Magnetic moments of Sr3Co2O5 (Immm)

The starting structure is that of Sr3Fe2O5 (Immm), with Fe replaced by Co.

VASP relaxed the atoms and the lattice in PBE+U, with PBE PAW potentials (O, Co, Sr_sv), a 520 eV cutoff, Gaussian smearing of 0.05 eV, U = 3.32 eV on Co d and 4×4×4 k-points along the computed cell's own vectors. r2SCAN was run once at that geometry, with no U, from the same starting spins. The spins are collinear and spin–orbit coupling is left out, so no moment has an orbital part. An atom's moment is the part within a sphere round it, so the atoms' moments needn't add up to the cell's. In a test, such moments on V to Ni lay typically 0.2 to 0.4 μB from measured ordered moments. In a test, a search of spin orders like the one below ended with antiparallel spins for three in four known antiferromagnets, and with parallel ones for seven in eight ferromagnets.

Computing times, on virtual CPUs of a shared Intel Xeon server
Method | k-points | Work | Runs | Total CPU time
PBE+U (VASP) | 4×4×4 | 1 cell of 20 atoms, relaxed | 20 | 15 h
r2SCAN (VASP) | 4×4×4 | 1 cell of 20 atoms, fixed geometry | 1 | 56 min
A total includes any relaxation, mostly from another method's geometry, and further runs for band edges, spin states, other properties or references, whose cells and meshes can differ.

The PBE+U formation energy is against the pure elements, each relaxed by the same method but with no U on Co. It includes the fitted corrections of Wang et al. (2021) that the Materials Project uses: −0.687 eV for each O and −1.638 eV for each Co. In a test on known compounds, such values lay typically 0.05 eV per atom from measured enthalpies, and over 0.18 in one case of ten. It doesn't show whether the crystal is stable against other compounds.

Net spin moment of the 20-atom cell: PBE+U gives 0.00 μB, r2SCAN gives 0.05 μB
Formation energy: PBE+U gives −2.325 eV/atom
Volume: PBE+U gives 14.63 Å³ per atom

In PBE+U the state given has antiparallel spins that cancel, and a gap at the computed k-points. Its spins started with sizes of 4 μB on Co. The cell was doubled to hold this order. The crystal was first relaxed from a start with parallel spins, and two other patterns of signs were then tried at that geometry. The lower lay 114 meV per atom of Co below the first state, so it was relaxed in its turn and is the one given. The first had parallel spins, with a net moment of 11.87 μB for this cell. An order that wasn't tried may lie lower. The relaxation kept the symmetry of the atoms and their starting spins. Any distortions of under 0.02 Å were then averaged out.

The crystal is orthorhombic (Immm). Its 20-atom cell in POSCAR format:
Sr3Co2O5
1.0
3.5572 -3.8358 0
3.5572 3.8358 0
1.7786 -1.9179 10.7191
O Co Sr
10 4 6
Direct
0.8067 0 0.3866
0.1933 0 0.6134
0.1542 0.75 0.1916
0.8458 0.25 0.8084
0 0 0
0.3067 0.5 0.3866
0.6933 0.5 0.6134
0.6542 0.25 0.1916
0.3458 0.75 0.8084
0.5 0.5 0
0.9036 0 0.1928
0.0964 0 0.8072
0.4036 0.5 0.1928
0.5964 0.5 0.8072
0.6887 0 0.6227
0.3113 0 0.3773
0.5 0 0
0.1887 0.5 0.6227
0.8113 0.5 0.3773
0 0.5 0

Spin moments in μB, in the same order of atoms:
PBE+U: 0.06 −0.06 0.00 0.00 0.00 −0.06 0.06 0.00 0.00 0.00 2.55 −2.55 −2.55 2.55 0.00 0.00 0.00 0.00 0.00 0.00
r2SCAN: 0.07 −0.07 0.00 0.00 0.00 −0.07 0.07 0.00 0.00 0.00 2.50 −2.50 −2.50 2.50 0.00 0.00 0.00 0.00 0.00 0.00